Relaxed structures: Sr2NiTeO6

The Ni and Te atoms of Sr2NiTeO6 were arranged in different patterns on the sites that they share. All patterns used one cell of 20 atoms with 4 of these sites, and the atoms and the lattice relaxed.

Sr2NiTeO6 (I4/m), spin-polarized, not the ground state, relaxed in PBE:
{"group": "I4/m", "cell": {"a": 5.59, "c": 8.188}, "sites": [["Ni", "2a", 0, 0, 0], ["O", "4e", 0, 0, 0.26], ["O", "8h", 0.1932, 0.2923, 0.5], ["Sr", "4d", 0, 0.5, 0.25], ["Te", "2b", 0, 0, 0.5]]}
